Relaxed structures: Si3N4

In Si3N4, one Si atom in 12 (site 2 of 2) was replaced by Ga or Sb. All runs used one cell of 28 atoms, in which the atoms and the lattice relaxed.

Ga substituting for Si (site 2 of 2) in Si3N4 (P31c), 1 in 12, spin-polarized, relaxed in LDA (VASP):
28
Lattice="0.0047 -0.0025 5.6065 7.8468 -0.0121 0.0063 -3.9338 6.7597 -0.0062" pbc="T T T"
N -0.017 4.479 0.824
Si 1.362 3.46 1.092
Si -1.612 3.856 1.114
Si 0.192 6.176 1.098
N 2.635 4.639 1.304
N -1.451 6.713 1.313
N -1.229 2.218 1.42
N 1.227 2.62 2.62
N -2.281 4.466 2.614
N 1.025 6.433 2.619
Si 2.564 5.627 2.737
Si -2.312 6.187 2.722
N 7.826 0.018 2.755
Si -0.287 1.772 2.763
N 3.947 2.235 3.597
Si 4.128 0.529 3.888
Si 2.369 2.891 3.898
Si 5.301 3.289 3.887
N 2.463 0.058 4.079
N -1.226 2.233 4.085
N 2.735 4.588 4.108
N 4.849 0.22 5.404
N 1.725 2.323 5.429
N 5.097 4.069 5.44
Si 1.688 0.58 5.538
Si 3.637 4.994 5.547
Ga 6.491 1.085 5.574
N -3.831 6.679 5.55

Sb substituting for Si (site 2 of 2) in Si3N4 (P31c), 1 in 12, spin-polarized, relaxed in LDA (VASP):
28
Lattice="0.0242 0.0591 5.6276 7.9708 0.0106 0.0335 -3.9763 6.7859 0.0537" pbc="T T T"
Sb 6.567 0.96 0.234
N 0.005 4.508 0.881
Si 1.404 3.5 1.145
Si -1.61 3.953 1.198
Si 0.156 6.187 1.154
N 2.689 4.7 1.333
N -1.471 6.724 1.366
N -1.208 2.354 1.599
N 1.059 6.516 2.639
N 7.935 0.103 2.733
N 1.268 2.69 2.701
N -2.288 4.539 2.71
Si 2.64 5.722 2.768
Si -2.371 6.267 2.782
Si -0.242 1.827 2.893
N 4.038 2.34 3.615
Si 4.159 0.621 3.811
Si 2.449 2.982 3.946
N 2.503 0.172 4.017
Si 5.418 3.343 3.984
N -1.227 2.238 4.224
N 2.827 4.682 4.161
N 4.755 0.295 5.372
Si 1.793 0.641 5.524
N 1.793 2.404 5.49
N -3.699 6.661 5.492
N 5.215 4.088 5.56
Si 3.771 5.043 5.602
